Computed properties of TiNiAl4 (Amm2)

The starting structure is that of TiAl2 (Cmmm), with 1/2 of the Ti replaced by Ni in one ordered arrangement.

PBEsol: plane-wave DFT (VASP), gave the structure
PET-OMat-S: machine-learned potential, relaxed for itself

Computing times, on virtual CPUs of a shared server
Method | k-points | One run
PBEsol (VASP) | 10×10×10 | not given
rSCAN (GPAW) | 10×10×10 | 5.8 min on 8 CPUs
PET-OMat-S | n/a | under 1 s on 1 CPU
One run is the wall time to compute the 6-atom cell from scratch, at fixed geometry with those k-points, plus any analysis of its bands, orbitals and charges, which differs between methods.

The density of states is a broadened average over interpolated bands, and can be 20% or more from the value at the Fermi level itself. The properties listed below are for a state with no moment on Ni.

Orthorhombic, Amm2 (No. 38), with a = 3.820 Å, b = 3.922 Å, c = 11.503 Å
Al 2a (0, 0, 0.5099), 2b (1/2, 0, 0.0083), 2b (1/2, 0, 0.6715), 2b (1/2, 0, 0.3231)
Ti 2a (0, 0, 0.8395)
Ni 2a (0, 0, 0.1477)

At 0 K, PET-OMat-S finds no imaginary vibration in a supercell of 48 atoms.

Property | PBEsol | PET-OMat-S
Formation energy (eV/atom) | −0.382 | −0.382
Volume per atom (Å³) | 14.36 | 14.70
Bulk modulus (GPa) | n/a | 111
Density of states at E_F (states/eV per atom) | 0.54 | n/a

It has no band gap in PBEsol, and the states at the Fermi level are mainly Ti d and Ni d.